Crystal record: Pu4LuCo3 (I4/mcm)

Pu4LuCo3 was modelled from Pu4CeCo3 (I4/mcm) by replacing Ce by Lu.

PBEsol: plane-wave DFT (our DFT code), gave the structure
PBEsol+SOC: plane-wave DFT (VASP), at the PBEsol geometry

Computing times, on virtual CPUs of a shared AMD EPYC server
Method | k-points | One run
PBEsol (our DFT code) | 6×6×6 | 2.6 min on 12 CPUs
PBEsol+SOC (VASP) | 6×6×6 | not given
r2SCAN (our DFT code) | 6×6×6 | 73 s on 16 CPUs
One run is the wall time to compute the 16-atom cell from scratch, at fixed geometry with those k-points, plus any analysis of its bands, orbitals and charges, which differs between methods.

A machine-learned potential finds that this structure, once disturbed, distorts and gains at least 10 meV per atom. In compounds of U, Np and Pu the orbital moment opposes the spin and is usually the larger, so a spin moment doesn't compare with a measured moment. Several 5f metals to which DFT gives moments, such as δ-Pu and UAl2, really have no magnetic order. Spin-orbit coupling is strong in a 5f shell, and a method leaves it out unless its name or settings say otherwise. Spin-orbit coupling splits 5f bands by about 1 eV, so the gaps, masses and densities of states of a method without it are rough. PBEsol: Without a Hubbard U, the 5f levels lie too near the Fermi level, and PBEsol's volumes for magnetic 5f compounds are typically 4 to 5% below the measured ones. PBEsol+SOC: Without a Hubbard U, the 5f levels lie too near the Fermi level. The density of states is a broadened average over interpolated bands, and can be 20% or more from the value at the Fermi level itself. The spins were started parallel, and another order may lie lower.

The crystal is tetragonal (I4/mcm). Its primitive cell in POSCAR format:
Pu4LuCo3
1.0
-5.0666 5.0666 2.902
5.0666 -5.0666 2.902
5.0666 5.0666 -2.902
Co Lu Pu
6 2 8
Direct
0.161 0.661 0.822
0.661 0.839 0.5
0.839 0.339 0.178
0.339 0.161 0.5
0.75 0.75 0
0.25 0.25 0
0.25 0.75 0.5
0.75 0.25 0.5
0.716 0.5845 0.3006
0.5845 0.284 0.8685
0.284 0.4155 0.6994
0.4155 0.716 0.1315
0.784 0.0845 0.8685
0.9155 0.784 0.6994
0.216 0.9155 0.1315
0.0845 0.216 0.3006

At 0 K, the machine-learned potential SevenNet-0 finds it unstable against strain.

Spin moment per atom (μB): PBEsol+SOC gives 2.19
Density of states within 0.4 eV of E_F (states/eV per atom): PBEsol+SOC gives 2.63